Relaxed structures: BaCoFeAs2

Biaxial strain was applied to BaCoFeAs2 in the (001) plane. Positive strain is tensile. The atoms and the rest of the lattice relaxed, so that the only stress is the imposed one.

BaCoFeAs2 (I-4m2), relaxed in PBEsol (GPAW):
{"group": "I-4m2", "cell": {"a": 3.864, "c": 12.704}, "sites": [["As", "4e", 0, 0, 0.3484], ["Ba", "2a", 0, 0, 0], ["Co", "2d", 0, 0.5, 0.75], ["Fe", "2c", 0, 0.5, 0.25]]}

BaCoFeAs2 (I-4m2), -2% biaxial strain in the (001) plane, relaxed in PBEsol (GPAW):
{"group": "I-4m2", "cell": {"a": 3.787, "c": 12.987}, "sites": [["As", "4e", 0, 0, 0.349], ["Ba", "2a", 0, 0, 0], ["Co", "2d", 0, 0.5, 0.75], ["Fe", "2c", 0, 0.5, 0.25]]}

BaCoFeAs2 (I-4m2), -1% biaxial strain in the (001) plane, relaxed in PBEsol (GPAW):
{"group": "I-4m2", "cell": {"a": 3.825, "c": 12.842}, "sites": [["As", "4e", 0, 0, 0.3487], ["Ba", "2a", 0, 0, 0], ["Co", "2d", 0, 0.5, 0.75], ["Fe", "2c", 0, 0.5, 0.25]]}

BaCoFeAs2 (I-4m2), +1% biaxial strain in the (001) plane, relaxed in PBEsol (GPAW):
{"group": "I-4m2", "cell": {"a": 3.903, "c": 12.559}, "sites": [["As", "4e", 0, 0, 0.3481], ["Ba", "2a", 0, 0, 0], ["Co", "2d", 0, 0.5, 0.75], ["Fe", "2c", 0, 0.5, 0.25]]}

BaCoFeAs2 (I-4m2), +2% biaxial strain in the (001) plane, relaxed in PBEsol (GPAW):
{"group": "I-4m2", "cell": {"a": 3.941, "c": 12.42}, "sites": [["As", "4e", 0, 0, 0.3478], ["Ba", "2a", 0, 0, 0], ["Co", "2d", 0, 0.5, 0.75], ["Fe", "2c", 0, 0.5, 0.25]]}

BaCoFeAs2 (I-4m2), +2% biaxial strain in the (001) plane, other dimensions held, relaxed in PBEsol (GPAW):
{"group": "I-4m2", "cell": {"a": 3.941, "c": 12.698}, "sites": [["As", "4e", 0, 0, 0.3464], ["Ba", "2a", 0, 0, 0], ["Co", "2d", 0, 0.5, 0.75], ["Fe", "2c", 0, 0.5, 0.25]]}
